Ca3Ag2Sn (P4/mmm)

Ca3Ag2Sn was modelled from Ca3Ag2Ga (P4/mmm) by replacing Ga by Sn.

Method
We optimised the atoms and lattice with plane-wave r2SCAN in our DFT code, keeping the symmetry. For comparison we relaxed it with the hybrid HSE06 (our DFT code) and PBEsol (our DFT code).

Computing times, on virtual CPUs of a shared AMD EPYC server
Method | k-points | One run
r2SCAN (our DFT code) | 10×10×3 | 33 s on 1 CPU
r2SCAN (VASP) | 10×10×3 | not given
PBEsol (our DFT code) | 10×10×3 | 26 s on 1 CPU
revTPSS (VASP) | 10×10×3 | not given
rMS-RPBEl (VASP) | 10×10×3 | not given
HSE06 (our DFT code) | 8×8×3 | 35 s on 4 CPUs
HISS (our DFT code) | 8×8×3 | 60 s on 4 CPUs
One run is the wall time to compute the 6-atom cell from scratch, at fixed geometry with those k-points, plus any analysis of its bands, orbitals and charges, which differs between methods.

r2SCAN: This metal's shear constants change too much with the k-mesh or smearing to give. HSE06 tends to make a metal's bands too wide and its moments too large, so a GGA is often nearer to measurement. The density of states is a broadened average over interpolated bands, and can be 20% or more from the value at the Fermi level itself.

Structure
The crystal is tetragonal (P4/mmm). Its primitive cell in JSON:
{"lattice_angstrom": [[0.0, 0.0, 3.7008], [-3.7008, 0.0, 0.0], [0.0, -11.3799, 0.0]], "species": ["Ca", "Ca", "Ca", "Sn", "Ag", "Ag"], "fractional": [[0.0, 0.0, 0.0], [0.0, 0.0, 0.3238], [0.0, 0.0, 0.6762], [0.5, 0.5, 0.5], [0.5, 0.5, 0.1611], [0.5, 0.5, 0.8389]]}

Properties
Formation energy (eV/atom): r2SCAN gives −0.436, HSE06 gives −0.405, PBEsol gives −0.439
Volume per atom (Å³): r2SCAN gives 25.98, HSE06 gives 26.83, PBEsol gives 25.05
Bulk modulus (GPa): r2SCAN gives 41, HSE06 gives 37, PBEsol gives 43
Density of states at E_F (states/eV per atom): r2SCAN gives 0.50, HSE06 gives 0.41, PBEsol gives 0.52
Shear modulus (GPa): HSE06 gives 21

It has no band gap in r2SCAN. It has none in HSE06 or HISS either.

Stability
At 0 K, PBEsol finds no imaginary vibration at the zone centre, though the machine-learned potential PET-OMat-S finds almost no stiffness against one strain.